Relaxed structures: Y3Al4Ge2

One point defect at a time was put into Y3Al4Ge2: Al-on-Ge antisite; N interstitial. The perfect cell has 27 atoms. Its lattice was held, and the atoms relaxed.

Y3Al4Ge2 (P31m), relaxed in r2SCAN+D3(BJ)-ATM:
{"group": "P31m", "cell": {"a": 7.062, "c": 4.168}, "sites": [["Al", "1a", 0, 0, 0.0003], ["Al", "3c", 0, 0.7562, 0.5], ["Ge", "2b", "1/3", "2/3", 0.4999], ["Y", "3c", 0, 0.4031, 0]]}

A neutral Al-on-Ge antisite in Y3Al4Ge2 (P31m), 27-atom cell, relaxed in r2SCAN:
{"group": "R3", "cell": {"a": 12.291, "c": 12.543}, "sites": [["Al", "3a", 0, 0, 0.1669], ["Al", "9b", 0.0002, 0.6671, 0.3334], ["Al", "9b", 0.0798, 0.5853, 0.167], ["Al", "9b", 0.08, 0.5853, 0.4998], ["Al", "9b", 0.08, 0.8321, 0.1665], ["Ge", "3a", 0, 0, 0.5005], ["Ge", "3a", 0, 0, 0.8329], ["Ge", "9b", 0.0002, 0.3332, 0.8334], ["Y", "9b", 0.1976, 0.4671, 0.0016], ["Y", "9b", 0.1981, 0.4671, 0.6651], ["Y", "9b", 0.1983, 0.0639, 0.6667]]}

A neutral Al-on-Ge antisite in Y3Al4Ge2 (P31m), 27-atom cell, relaxed in PBEsol:
{"group": "R3", "cell": {"a": 12.227, "c": 12.395}, "sites": [["Al", "3a", 0, 0, 0.5002], ["Al", "9b", 0.0005, 0.6668, 0.3334], ["Al", "9b", 0.0814, 0.584, 0.5003], ["Al", "9b", 0.0815, 0.5841, 0.833], ["Al", "9b", 0.0818, 0.8342, 0.4998], ["Ge", "3a", 0, 0, 0.1667], ["Ge", "3a", 0, 0, 0.8335], ["Ge", "9b", 0.0001, 0.3335, 0.8334], ["Y", "9b", 0.1976, 0.4664, 0.3348], ["Y", "9b", 0.1981, 0.4662, 0.9984], ["Y", "9b", 0.1986, 0.0649, 0.0001]]}

A neutral Al-on-Ge antisite in Y3Al4Ge2 (P31m), 27-atom cell, relaxed in r2SCAN+D3(BJ)-ATM:
{"group": "R3", "cell": {"a": 12.232, "c": 12.505}, "sites": [["Al", "3a", 0, 0, 0.1669], ["Al", "9b", 0.0002, 0.667, 0.3333], ["Al", "9b", 0.0799, 0.5853, 0.1669], ["Al", "9b", 0.08, 0.8319, 0.1665], ["Al", "9b", 0.08, 0.5853, 0.4997], ["Ge", "3a", 0, 0, 0.5005], ["Ge", "3a", 0, 0, 0.8329], ["Ge", "9b", 0.0001, 0.3331, 0.8334], ["Y", "9b", 0.1975, 0.4673, 0.0015], ["Y", "9b", 0.1979, 0.4673, 0.6652], ["Y", "9b", 0.1982, 0.0636, 0.6667]]}

A neutral N interstitial in Y3Al4Ge2 (P31m), 27-atom cell, relaxed in r2SCAN:
28
Lattice="3.5481 -6.1455 -4.1811 -7.0962 0 -4.1811 3.5481 6.1455 -4.1811" pbc="T T T"
Al -1.74 -0.017 -10.42
Al 0.858 1.483 -10.42
Y -1.423 -2.519 -8.381
Al -0.01 -0.013 -8.386
Y 2.866 -0.042 -8.381
Y -1.478 2.529 -8.366
N -2.684 4.618 -8.364
Ge 0.008 -4.122 -6.271
Ge -3.509 -2.077 -6.294
Ge 3.538 -2.083 -6.271
Al 0.853 -1.509 -6.274
Al -1.706 -0.035 -6.283
Al 0.857 1.444 -6.282
Ge 3.526 1.985 -6.294
Al -2.683 4.616 -6.345
Ge -3.558 1.985 -6.249
Ge 0.033 4.058 -6.249
Al 3.471 -6.042 -4.169
Y 2.08 -3.634 -4.153
Y -1.425 -2.51 -4.165
Y -4.249 -0.057 -4.179
Al -0.015 -0.007 -4.167
Y 2.859 -0.036 -4.164
Y -1.448 2.477 -4.2
Y 2.148 3.637 -4.179
Al -1.724 -0.002 -2.111
Al 0.837 1.476 -2.112
Al 0.854 -1.511 -2.022

A neutral N interstitial in Y3Al4Ge2 (P31m), 27-atom cell, relaxed in PBEsol:
28
Lattice="3.5297 -6.1137 -4.1316 -7.0595 0 -4.1316 3.5297 6.1137 -4.1316" pbc="T T T"
Al -1.763 -0.02 -10.298
Al 0.872 1.501 -10.298
Y -1.408 -2.493 -8.279
Al -0.015 -0.004 -8.287
Y 2.837 -0.043 -8.279
Y -1.47 2.515 -8.265
N -2.662 4.58 -8.264
Ge 0.007 -4.1 -6.197
Ge -3.493 -2.065 -6.222
Ge 3.52 -2.072 -6.196
Al 0.861 -1.523 -6.202
Al -1.729 -0.033 -6.21
Al 0.866 1.465 -6.209
Ge -3.541 1.973 -6.173
Ge 3.508 1.977 -6.222
Ge 0.035 4.038 -6.173
Al -2.653 4.564 -6.243
Y -1.436 2.456 -4.151
Al 3.452 -6.01 -4.118
Y 2.078 -3.63 -4.106
Y -1.414 -2.487 -4.119
Y -4.234 -0.062 -4.128
Al -0.016 -0.004 -4.119
Y 2.833 -0.034 -4.119
Y 2.144 3.621 -4.128
Al -1.746 -0.006 -2.085
Al 0.851 1.494 -2.085
Al 0.867 -1.532 -2.022

A neutral N interstitial in Y3Al4Ge2 (P31m), 27-atom cell, relaxed in r2SCAN+D3(BJ)-ATM:
28
Lattice="3.531 -6.1158 -4.1682 -7.0619 0 -4.1682 3.531 6.1158 -4.1682" pbc="T T T"
Al -1.734 -0.017 -10.388
Al 0.855 1.477 -10.388
Y -1.417 -2.508 -8.355
Al -0.01 -0.014 -8.361
Y 2.854 -0.042 -8.355
Y -1.469 2.514 -8.341
N -2.67 4.594 -8.339
Ge 0.007 -4.102 -6.252
Ge -3.493 -2.066 -6.275
Ge 3.522 -2.073 -6.252
Al 0.849 -1.502 -6.254
Al -1.698 -0.035 -6.263
Al 0.853 1.438 -6.263
Ge 3.509 1.976 -6.275
Al -2.669 4.593 -6.324
Ge -3.541 1.976 -6.23
Ge 0.033 4.038 -6.23
Al 3.452 -6.01 -4.156
Y -1.42 -2.5 -4.153
Y -4.226 -0.056 -4.166
Al -0.014 -0.008 -4.153
Y 2.847 -0.036 -4.153
Y -1.442 2.466 -4.186
Y 2.135 3.617 -4.165
Y 2.069 -3.614 -4.14
Al -1.717 -0.002 -2.105
Al 0.833 1.471 -2.106
Al 0.85 -1.504 -2.017
